Relaxed structures: CsLi2BaBr5

In CsLi2BaBr5, one Ba atom in 4 was replaced by Rb, La or Gd. All runs used one cell of 36 atoms, in which the atoms and the lattice relaxed.

CsLi2BaBr5 (P4/mmm), relaxed in PBEsol:
{"group": "P4/mmm", "cell": {"a": 5.238, "c": 10.021}, "sites": [["Ba", "1b", 0, 0, 0.5], ["Br", "1c", 0.5, 0.5, 0], ["Br", "4i", 0, 0.5, 0.3043], ["Cs", "1a", 0, 0, 0], ["Li", "2h", 0.5, 0.5, 0.2465]]}

Rb substituting for Ba in CsLi2BaBr5 (P4/mmm), 1 in 4, relaxed in PBEsol:
{"group": "I4/mmm", "cell": {"a": 10.443, "c": 20.282}, "sites": [["Ba", "2b", 0, 0, 0.5], ["Ba", "4c", 0, 0.5, 0], ["Br", "8f", 0.25, 0.25, 0.25], ["Br", "16n", 0, 0.2483, 0.4026], ["Br", "16n", 0, 0.2576, 0.102], ["Cs", "4d", 0, 0.5, 0.25], ["Cs", "4e", 0, 0, 0.244], ["Li", "16m", 0.2477, 0.2477, 0.1283], ["Rb", "2a", 0, 0, 0]]}

Rb substituting for Ba in CsLi2BaBr5 (P4/mmm), 1 in 4, relaxed in r2SCAN:
{"group": "I4/mmm", "cell": {"a": 10.616, "c": 20.508}, "sites": [["Ba", "2b", 0, 0, 0.5], ["Ba", "4c", 0, 0.5, 0], ["Br", "8f", 0.25, 0.25, 0.25], ["Br", "16n", 0, 0.2483, 0.4023], ["Br", "16n", 0, 0.2571, 0.102], ["Cs", "4d", 0, 0.5, 0.25], ["Cs", "4e", 0, 0, 0.2457], ["Li", "16m", 0.2468, 0.2468, 0.1289], ["Rb", "2a", 0, 0, 0]]}

La substituting for Ba in CsLi2BaBr5 (P4/mmm), 1 in 4, spin-polarized, relaxed in PBEsol:
{"group": "I4/mmm", "cell": {"a": 10.4, "c": 19.947}, "sites": [["Ba", "2b", 0, 0, 0.5], ["Ba", "4c", 0, 0.5, 0], ["Br", "8f", 0.25, 0.25, 0.25], ["Br", "16n", 0, 0.2418, 0.0948], ["Br", "16n", 0, 0.2518, 0.4011], ["Cs", "4d", 0, 0.5, 0.25], ["Cs", "4e", 0, 0, 0.2467], ["La", "2a", 0, 0, 0], ["Li", "16m", 0.2492, 0.2492, 0.1256]]}

La substituting for Ba in CsLi2BaBr5 (P4/mmm), 1 in 4, spin-polarized, relaxed in r2SCAN:
{"group": "I4/mmm", "cell": {"a": 10.57, "c": 20.244}, "sites": [["Ba", "2b", 0, 0, 0.5], ["Ba", "4c", 0, 0.5, 0], ["Br", "8f", 0.25, 0.25, 0.25], ["Br", "16n", 0, 0.243, 0.0957], ["Br", "16n", 0, 0.2516, 0.4014], ["Cs", "4d", 0, 0.5, 0.25], ["Cs", "4e", 0, 0, 0.2501], ["La", "2a", 0, 0, 0], ["Li", "16m", 0.2478, 0.2478, 0.1266]]}

Gd substituting for Ba in CsLi2BaBr5 (P4/mmm), 1 in 4, spin-polarized, relaxed in PBEsol:
{"group": "I4/mmm", "cell": {"a": 10.397, "c": 19.891}, "sites": [["Ba", "2b", 0, 0, 0.5], ["Ba", "4c", 0, 0.5, 0], ["Br", "8f", 0.25, 0.25, 0.25], ["Br", "16n", 0, 0.2396, 0.0927], ["Br", "16n", 0, 0.252, 0.4007], ["Cs", "4d", 0, 0.5, 0.25], ["Cs", "4e", 0, 0, 0.2454], ["Gd", "2a", 0, 0, 0], ["Li", "16m", 0.2488, 0.2488, 0.1255]]}

Gd substituting for Ba in CsLi2BaBr5 (P4/mmm), 1 in 4, spin-polarized, relaxed in r2SCAN:
{"group": "I4/mmm", "cell": {"a": 10.574, "c": 20.081}, "sites": [["Ba", "2b", 0, 0, 0.5], ["Ba", "4c", 0, 0.5, 0], ["Br", "8f", 0.25, 0.25, 0.25], ["Br", "16n", 0, 0.2401, 0.0922], ["Br", "16n", 0, 0.252, 0.4008], ["Cs", "4d", 0, 0.5, 0.25], ["Cs", "4e", 0, 0, 0.2418], ["Gd", "2a", 0, 0, 0], ["Li", "16m", 0.2483, 0.2483, 0.126]]}
